Relaxed structures: GeBiSbSe4

In GeBiSbSe4, every Bi atom was replaced by Y or In. Each began in the structure of GeBiSbSe4, and the atoms and the lattice relaxed within its symmetry.

GeInSbSe4 (I-4m2), unstable to distortion according to a learned potential, relaxed in LDA (VASP):
{"group": "I-4m2", "cell": {"a": 5.572, "c": 10.898}, "sites": [["Ge", "2a", 0, 0, 0], ["In", "2b", 0, 0, 0.5], ["Sb", "2d", 0, 0.5, 0.75], ["Se", "4e", 0, 0, 0.2499], ["Se", "4f", 0, 0.5, 0.0058]]}

GeInSbSe4 (I-4m2), held on the lattice of GeBiSbSe4, relaxed in LDA (VASP):
{"group": "I-4m2", "cell": {"a": 5.675, "c": 11.204}, "sites": [["Ge", "2a", 0, 0, 0], ["In", "2b", 0, 0, 0.5], ["Sb", "2d", 0, 0.5, 0.75], ["Se", "4e", 0, 0, 0.2514], ["Se", "4f", 0, 0.5, 0.5001]]}
